Relaxed structures: KGdTe2

A uniaxial stress strained KGdTe2 along [1-100]. Positive strain is tensile. The atoms and the rest of the lattice relaxed, so that the only stress is the imposed one.

KGdTe2 (R-3m), spin-polarized, relaxed in PBEsol:
{"group": "R-3m", "cell": {"a": 4.462, "c": 24.27}, "sites": [["Gd", "3b", 0, 0, 0.5], ["K", "3a", 0, 0, 0], ["Te", "6c", 0, 0, 0.2371]]}

KGdTe2 (R-3m), +0.5% uniaxial strain along [1-100], spin-polarized, relaxed in PBEsol:
{"group": "C2/m", "cell": {"a": 7.767, "b": 4.456, "c": 8.475, "beta": 107.63}, "sites": [["Gd", "2d", 0, 0.5, 0.5], ["K", "2a", 0, 0, 0], ["Te", "4i", 0.2371, 0, 0.7112]]}

KGdTe2 (R-3m), +1% uniaxial strain along [1-100], spin-polarized, relaxed in PBEsol:
{"group": "C2/m", "cell": {"a": 7.806, "b": 4.451, "c": 8.461, "beta": 107.61}, "sites": [["Gd", "2d", 0, 0.5, 0.5], ["K", "2a", 0, 0, 0], ["Te", "4i", 0.237, 0, 0.7111]]}

KGdTe2 (R-3m), +1.5% uniaxial strain along [1-100], spin-polarized, relaxed in PBEsol:
{"group": "C2/m", "cell": {"a": 7.844, "b": 4.446, "c": 8.446, "beta": 107.59}, "sites": [["Gd", "2d", 0, 0.5, 0.5], ["K", "2a", 0, 0, 0], ["Te", "4i", 0.237, 0, 0.7109]]}

KGdTe2 (R-3m), +1.5% uniaxial strain along [1-100], other dimensions held, spin-polarized, relaxed in PBEsol:
{"group": "C2/m", "cell": {"a": 7.844, "b": 4.462, "c": 8.502, "beta": 107.91}, "sites": [["Gd", "2d", 0, 0.5, 0.5], ["K", "2a", 0, 0, 0], ["Te", "4i", 0.2375, 0, 0.71]]}
